Computed properties of Tl4C3 (R-3m)

This crystal was modelled from Al4C3 (R-3m) by replacing Al by Tl.

Method
Our DFT code relaxed the cell in LDA, with our DFT code's soft PAW datasets, plane waves to 420 eV, Gaussian smearing of 0.1 eV. A copy was also relaxed with the machine-learned potential PET-OMat-S.

Computing times, on virtual CPUs of a shared Intel Xeon (Granite Rapids) server
Method | k-points | One run
LDA (our DFT code) | 12×12×12 | 3.1 min on 1 CPU
SCAN (VASP) | 12×12×12 | not given
PET-OMat-S | n/a | under 1 s on 1 CPU
One run is the wall time to compute the 7-atom cell from scratch, at fixed geometry with those k-points, plus any analysis of its bands, orbitals and charges, which differs between methods.

A machine-learned potential finds that this structure, once disturbed, distorts and gains at least 12 meV per atom. The density of states is a broadened average over interpolated bands, and can be 20% or more from the value at the Fermi level itself. The formation energy's elemental references include diamond-cubic C.

Structure
{"space_group": "R-3m (No. 166, hexagonal axes)", "abc_angstrom": [3.789, 3.789, 30.961], "angles": [90, 90, 120], "sites": [["C", "6c", 0, 0, 0.2193], ["C", "3a", 0, 0, 0], ["Tl", "6c", 0, 0, 0.1246], ["Tl", "6c", 0, 0, 0.2942]]}

Properties
Formation energy (eV/atom): LDA gives 1.592, PET-OMat-S gives 1.554
Volume per atom (Å³): LDA gives 18.33, PET-OMat-S gives 19.92
Bulk modulus (GPa): LDA gives 85, PET-OMat-S gives 63
Density of states at E_F (states/eV per atom): LDA gives 0.18
Shear modulus (GPa): LDA gives 34, PET-OMat-S gives 28
Debye temperature from elasticity (K): LDA gives 221, PET-OMat-S gives 204
Highest phonon at Γ (cm⁻¹): LDA gives 454, PET-OMat-S gives 406

It has no band gap in LDA.

Stability
At 0 K, LDA finds no imaginary vibration at the zone centre, though PET-OMat-S finds it unstable, with imaginary vibration at the zone centre (down to 50i cm⁻¹). In LDA it is unstable against its elements.